Orthorhombic PtAl7 from first principles

PtAl7 was built from CuAl7 (Pmmm; itself made from Al by substitution) by replacing Cu by Pt.

VASP relaxed the cell in PBEsol, with PBE PAW potentials (Al, Pt), a 500 eV cutoff, Gaussian smearing of 0.1 eV. A copy was also relaxed with the machine-learned potential MACE-MPA-0.

Computing times, on virtual CPUs of a shared server
Method | k-points | One run
PBEsol (VASP) | 14×10×4 | not given
r2SCAN (GPAW) | 14×10×4 | 3.4 min on 8 CPUs
MACE-MPA-0 | n/a | under 1 s on 1 CPU
One run is the wall time to compute the 8-atom cell from scratch, at fixed geometry with those k-points, plus any analysis of its bands, orbitals and charges, which differs between methods.

The density of states is a broadened average over interpolated bands, and can be 20% or more from the value at the Fermi level itself.

The crystal is orthorhombic (Pmmm). Its primitive cell in extended XYZ format, in Å:
8
Lattice="2.8616 0 0 0 3.9055 0 0 0 11.099" pbc="T T T"
Al 0 0 1.329
Al 1.431 1.953 2.722
Al 0 0 4.096
Al 1.431 1.953 5.549
Al 0 0 7.003
Al 1.431 1.953 8.377
Al 0 0 9.77
Pt 1.431 1.953 0

Method | Formation energy (eV/atom) | Volume per atom (Å³) | Bulk modulus (GPa) | Density of states at E_F (states/eV per atom)
PBEsol | −0.241 | 15.50 | n/a | 0.33
MACE-MPA-0 | −0.224 | 15.88 | 103 | n/a

It has no band gap in PBEsol.

At 0 K, MACE-MPA-0 finds it unstable, with imaginary vibration in a supercell of 64 atoms (down to 44i cm⁻¹).